Tetragonal Ag7Cu3 from first principles

The starting structure is a calculated one from the Open Quantum Materials Database.

Method
The geometry is from r2SCAN (our DFT code, 500 eV cutoff) under symmetry constraints. Values from PBEsol (our DFT code) and the machine-learned potential PET-MAD-S 1.6 follow a separate relaxation.

Computing times, on virtual CPUs of a shared AMD EPYC server
Method | k-points | One run
r2SCAN (our DFT code) | 11×11×2 | 77 s on 1 CPU
r2SCAN (VASP) | 11×11×2 | not given
PBEsol (our DFT code) | 11×11×2 | 57 s on 1 CPU
r2SCAN (our DFT code, second run) | 11×11×2 | 42 s on 1 CPU
HSE06 (our DFT code) | 10×10×2 | 56 s on 8 CPUs
PET-MAD-S 1.6 | n/a | under 1 s on 1 CPU
One run is the wall time to compute the 10-atom cell from scratch, at fixed geometry with those k-points, plus any analysis of its bands, orbitals and charges, which differs between methods.

The density of states is a broadened average over interpolated bands, and can be 20% or more from the value at the Fermi level itself.

Structure
data_Ag7Cu3
_symmetry_space_group_name_H-M 'P4/mmm'
_symmetry_Int_Tables_number 123
_cell_length_a 2.88
_cell_length_b 2.88
_cell_length_c 18.733
_cell_angle_alpha 90
_cell_angle_beta 90
_cell_angle_gamma 90
loop_
_atom_site_label
_atom_site_fract_x
_atom_site_fract_y
_atom_site_fract_z
Cu1 0 0 0
Cu2 0.5 0.5 0.0734
Ag1 0.5 0.5 0.5
Ag2 0 0 0.1671
Ag3 0 0 0.3891
Ag4 0.5 0.5 0.2783

Properties
Property | r2SCAN | PBEsol | PET-MAD-S 1.6
Formation energy (eV/atom) | 0.035 | 0.030 | 0.038
Volume per atom (Å³) | 15.54 | 15.07 | 15.61
Bulk modulus (GPa) | n/a | 129 | 95
Density of states at E_F (states/eV per atom) | 0.26 | 0.28 | n/a
Highest phonon at Γ (cm⁻¹) | n/a | 229 | 219

It has no band gap in r2SCAN. It has none in HSE06 either.

Stability
At 0 K, PBEsol finds no imaginary vibration at the zone centre, though PET-MAD-S 1.6 finds a vibration that is very soft or unstable. In r2SCAN it is unstable against its elements.